Relaxed structures: BaMg2Bi2

In BaMg2Bi2, every Bi atom was replaced by As or Sb. Each began in the structure of BaMg2Bi2, and the atoms and the lattice relaxed within its symmetry.

BaMg2Bi2 (P-3m1), relaxed in r2SCAN+rVV10 (VASP):
{"group": "P-3m1", "cell": {"a": 4.87, "c": 8.268}, "sites": [["Ba", "1a", 0, 0, 0], ["Bi", "2d", "1/3", "2/3", 0.2641], ["Mg", "2d", "1/3", "2/3", 0.622]]}

BaMg2Bi2 (P-3m1), relaxed in AM05 (SIESTA):
{"group": "P-3m1", "cell": {"a": 4.878, "c": 8.204}, "sites": [["Ba", "1a", 0, 0, 0], ["Bi", "2d", "1/3", "2/3", 0.2601], ["Mg", "2d", "1/3", "2/3", 0.623]]}

BaMg2Sb2 (P-3m1), relaxed in LDA (GPAW):
{"group": "P-3m1", "cell": {"a": 4.708, "c": 7.979}, "sites": [["Ba", "1a", 0, 0, 0], ["Mg", "2d", "1/3", "2/3", 0.625], ["Sb", "2d", "1/3", "2/3", 0.266]]}

BaMg2Sb2 (P-3m1), relaxed in r2SCAN+rVV10 (VASP):
{"group": "P-3m1", "cell": {"a": 4.774, "c": 8.156}, "sites": [["Ba", "1a", 0, 0, 0], ["Mg", "2d", "1/3", "2/3", 0.6234], ["Sb", "2d", "1/3", "2/3", 0.2684]]}

BaMg2Sb2 (P-3m1), held on the lattice of BaMg2Bi2, relaxed in LDA (GPAW):
{"group": "P-3m1", "cell": {"a": 4.804, "c": 8.092}, "sites": [["Ba", "1a", 0, 0, 0], ["Mg", "2d", "1/3", "2/3", 0.6252], ["Sb", "2d", "1/3", "2/3", 0.2675]]}

BaMg2Sb2 (P-3m1), held on the lattice of BaMg2Bi2, relaxed in r2SCAN+rVV10 (VASP):
{"group": "P-3m1", "cell": {"a": 4.87, "c": 8.267}, "sites": [["Ba", "1a", 0, 0, 0], ["Mg", "2d", "1/3", "2/3", 0.6233], ["Sb", "2d", "1/3", "2/3", 0.2699]]}
